Relaxed structures: SrMgF4

Biaxial strain was applied to SrMgF4 in the (001) plane. Positive strain is tensile. The atoms and the rest of the lattice relaxed, so that the only stress is the imposed one.

SrMgF4 (Cmc21), relaxed in PBE (VASP):
{"group": "Cmc2_1", "cell": {"a": 3.973, "b": 14.738, "c": 5.697}, "sites": [["F", "4a", 0, 0.0341, 0.0688], ["F", "4a", 0, 0.1593, 0.6904], ["F", "4a", 0, 0.2012, 0.2144], ["F", "4a", 0, 0.4148, 0.88], ["Mg", "4a", 0, 0.0833, 0.4046], ["Sr", "4a", 0, 0.3407, 0.4588]]}

SrMgF4 (Cmc21), -2% biaxial strain in the (001) plane, relaxed in PBE (VASP):
{"group": "Cmc2_1", "cell": {"a": 3.894, "b": 14.443, "c": 5.814}, "sites": [["F", "4a", 0, 0.0356, 0.9322], ["F", "4a", 0, 0.1576, 0.3107], ["F", "4a", 0, 0.2024, 0.7815], ["F", "4a", 0, 0.4185, 0.1244], ["Mg", "4a", 0, 0.0833, 0.5952], ["Sr", "4a", 0, 0.3429, 0.539]]}

SrMgF4 (Cmc21), -1% biaxial strain in the (001) plane, relaxed in PBE (VASP):
{"group": "Cmc2_1", "cell": {"a": 3.934, "b": 14.591, "c": 5.754}, "sites": [["F", "4a", 0, 0.0349, 0.9317], ["F", "4a", 0, 0.1585, 0.3101], ["F", "4a", 0, 0.2018, 0.7836], ["F", "4a", 0, 0.4166, 0.122], ["Mg", "4a", 0, 0.0833, 0.5954], ["Sr", "4a", 0, 0.3418, 0.5401]]}

SrMgF4 (Cmc21), +1% biaxial strain in the (001) plane, relaxed in PBE (VASP):
{"group": "Cmc2_1", "cell": {"a": 4.013, "b": 14.886, "c": 5.643}, "sites": [["F", "4a", 0, 0.0332, 0.0694], ["F", "4a", 0, 0.1601, 0.6909], ["F", "4a", 0, 0.2005, 0.2125], ["F", "4a", 0, 0.413, 0.8819], ["Mg", "4a", 0, 0.0833, 0.4047], ["Sr", "4a", 0, 0.3395, 0.4577]]}

SrMgF4 (Cmc21), +2% biaxial strain in the (001) plane, relaxed in PBE (VASP):
{"group": "Cmc2_1", "cell": {"a": 4.053, "b": 15.033, "c": 5.59}, "sites": [["F", "4a", 0, 0.0324, 0.0702], ["F", "4a", 0, 0.1608, 0.6913], ["F", "4a", 0, 0.1998, 0.2107], ["F", "4a", 0, 0.4114, 0.8837], ["Mg", "4a", 0, 0.0833, 0.4048], ["Sr", "4a", 0, 0.3383, 0.4565]]}

SrMgF4 (Cmc21), +2% biaxial strain in the (001) plane, other dimensions held, relaxed in PBE (VASP):
{"group": "Cmc2_1", "cell": {"a": 4.053, "b": 15.033, "c": 5.697}, "sites": [["F", "4a", 0, 0.0323, 0.0716], ["F", "4a", 0, 0.1591, 0.6912], ["F", "4a", 0, 0.1999, 0.2128], ["F", "4a", 0, 0.4119, 0.8786], ["Mg", "4a", 0, 0.083, 0.4043], ["Sr", "4a", 0, 0.3385, 0.4585]]}
